Relaxed structures: GaSH

In GaSH, one S atom in 8 (site 1 of 2) was replaced by P or As. All runs used one cell of 24 atoms, in which the atoms and the lattice relaxed.

GaSH (P1), relaxed in r2SCAN+D3(BJ):
24
Lattice="-3.5739 6.1956 0.0032 -7.1528 -0.0017 -0.0377 3.4857 -0.0761 10.1843" pbc="T T T"
Ga -3.59 0.001 0.041
Ga -5.377 3.099 0.042
Ga -0.014 0.002 0.06
Ga -1.801 3.099 0.061
S -5.384 1.029 1.105
S -1.808 1.03 1.124
S -7.171 4.127 1.107
S -3.595 4.128 1.125
H -5.593 2.789 3.83
H -2.017 2.79 3.849
H -7.38 5.887 3.832
H -3.804 5.888 3.851
H -3.297 0.21 3.984
H 0.279 0.211 4.003
H -5.084 3.308 3.986
H -1.508 3.309 4.004
S -1.875 0.97 6.713
S 1.701 0.971 6.731
S -3.662 4.068 6.714
S -0.086 4.069 6.733
Ga -5.456 3.03 7.771
Ga -1.88 3.031 7.79
Ga -7.243 6.128 7.773
Ga -3.667 6.129 7.791

GaSH (P1), relaxed in rVV10:
24
Lattice="-3.6432 6.3178 0.0023 -7.2939 -0.0031 -0.0365 3.5539 -0.0785 9.9686" pbc="T T T"
Ga -3.665 0.003 0.087
Ga -0.019 0.004 0.105
Ga -5.487 3.162 0.088
Ga -1.84 3.163 0.106
S -5.495 1.052 1.168
S -1.848 1.053 1.187
S -7.317 4.211 1.17
S -3.67 4.212 1.188
H -5.688 2.837 3.757
H -2.041 2.838 3.775
H -7.51 5.996 3.758
H -3.863 5.997 3.777
H -3.359 0.213 3.893
H 0.288 0.215 3.911
H -5.181 3.372 3.894
H -1.534 3.374 3.912
S -5.564 0.986 6.465
S -1.917 0.988 6.483
S -7.386 4.145 6.466
S -3.739 4.146 6.485
Ga -5.568 3.089 7.56
Ga -1.921 3.09 7.578
Ga -7.389 6.247 7.561
Ga -3.742 6.249 7.579

GaSH (P1), relaxed in r2SCAN+rVV10:
24
Lattice="-3.5742 6.1962 0.0043 -7.1532 -0.0016 -0.0377 3.4858 -0.0744 10.2273" pbc="T T T"
Ga -3.589 0.001 0.036
Ga -5.376 3.099 0.038
Ga -0.012 0.002 0.055
Ga -1.8 3.1 0.057
S -5.383 1.029 1.103
S -1.807 1.03 1.122
S -7.17 4.127 1.105
S -3.594 4.128 1.124
H -5.599 2.795 3.844
H -7.386 5.893 3.846
H -2.023 2.796 3.863
H -3.81 5.894 3.865
H -3.296 0.209 4.005
H 0.28 0.21 4.024
H -5.083 3.307 4.007
H -1.507 3.308 4.026
S -1.874 0.97 6.748
S -3.661 4.068 6.75
S 1.702 0.971 6.767
S -0.085 4.069 6.769
Ga -5.455 3.031 7.809
Ga -1.879 3.031 7.828
Ga -7.242 6.129 7.812
Ga -3.666 6.13 7.83

P substituting for S (site 1 of 2) in GaSH (P1), 1 in 8, spin-polarized, relaxed in r2SCAN+D3(BJ):
24
Lattice="-3.6192 6.2752 0.0043 -7.2446 -0.0024 -0.0468 3.5431 -0.0683 9.9698" pbc="T T T"
Ga -5.451 3.143 0.097
Ga -1.828 3.139 0.102
Ga -7.256 6.271 0.1
Ga -3.643 6.273 0.125
P -5.458 1.042 1.012
S -1.837 1.038 1.117
S -7.266 4.18 1.097
S -3.65 4.181 1.12
H -3.385 0.258 3.836
H -5.667 2.798 3.75
H -2.025 2.798 3.808
H -7.483 5.969 3.763
H -3.79 5.976 3.764
H 0.307 0.26 3.872
H -5.127 3.299 3.853
H -1.535 3.353 3.87
S -5.508 0.995 6.525
S -7.314 4.128 6.524
S -3.7 4.128 6.547
S -1.886 0.992 6.582
Ga -5.514 3.08 7.589
Ga -1.891 3.093 7.611
Ga -7.334 6.21 7.592
Ga -3.69 6.211 7.614

P substituting for S (site 1 of 2) in GaSH (P1), 1 in 8, spin-polarized, relaxed in r2SCAN+rVV10:
24
Lattice="-3.6191 6.2749 0.0054 -7.2442 -0.0023 -0.0473 3.5434 -0.0663 10.0067" pbc="T T T"
Ga -5.449 3.143 0.094
Ga -1.827 3.138 0.098
Ga -7.253 6.27 0.097
Ga -3.642 6.272 0.121
P -5.457 1.04 1.01
S -1.836 1.037 1.116
S -7.264 4.179 1.097
S -3.648 4.18 1.12
H -3.389 0.263 3.843
H -5.674 2.806 3.774
H -2.018 2.793 3.824
H -7.494 5.977 3.783
H -3.793 5.973 3.769
H 0.304 0.253 3.899
H -5.122 3.3 3.858
H -1.538 3.359 3.884
S -5.506 0.997 6.554
S -1.884 0.994 6.611
S -7.312 4.129 6.553
S -3.697 4.129 6.577
Ga -5.511 3.081 7.621
Ga -1.889 3.094 7.644
Ga -7.332 6.21 7.624
Ga -3.688 6.211 7.648

As substituting for S (site 1 of 2) in GaSH (P1), 1 in 8, spin-polarized, relaxed in r2SCAN+D3(BJ):
24
Lattice="-3.6397 6.3104 0.0036 -7.2856 -0.0024 -0.0444 3.5603 -0.0717 9.9584" pbc="T T T"
Ga -5.477 3.174 0.09
Ga -1.835 3.155 0.088
Ga -7.281 6.3 0.089
Ga -3.671 6.301 0.112
As -5.485 1.047 1.132
S -1.843 1.043 1.092
S -7.303 4.204 1.072
S -3.665 4.206 1.095
H -3.897 5.998 3.736
H -3.394 0.236 3.838
H -1.971 2.751 3.775
H -5.778 3.01 3.781
H -7.414 5.913 3.778
H 0.238 0.204 3.936
H -5.128 3.364 3.854
H -1.584 3.38 3.859
S -5.54 0.997 6.509
S -7.358 4.146 6.516
S -3.719 4.146 6.538
S -1.897 0.994 6.571
Ga -5.545 3.092 7.567
Ga -1.902 3.104 7.593
Ga -7.375 6.242 7.57
Ga -3.711 6.243 7.592

As substituting for S (site 1 of 2) in GaSH (P1), 1 in 8, spin-polarized, relaxed in rVV10:
24
Lattice="-3.7104 6.4384 0.0073 -7.4322 -0.0054 -0.0434 3.632 -0.0656 9.7205" pbc="T T T"
Ga -3.765 0.017 0.143
Ga -1.883 3.225 0.12
Ga -0.003 0.02 0.167
Ga -5.597 3.196 0.152
S -1.891 1.069 1.122
S -7.459 4.293 1.104
S -3.75 4.297 1.128
As -5.607 1.07 1.31
H -2.007 2.814 3.669
H -5.857 3.11 3.683
H -7.437 5.976 3.687
H -4.023 6.054 3.738
H -3.31 0.158 3.752
H 0.165 0.192 3.774
H -1.591 3.432 3.76
H -5.243 3.529 3.797
S -5.664 1.026 6.253
S -1.948 1.028 6.314
S -7.521 4.242 6.268
S -3.803 4.244 6.289
Ga -5.668 3.164 7.321
Ga -7.531 6.382 7.343
Ga -1.952 3.175 7.366
Ga -3.798 6.385 7.364
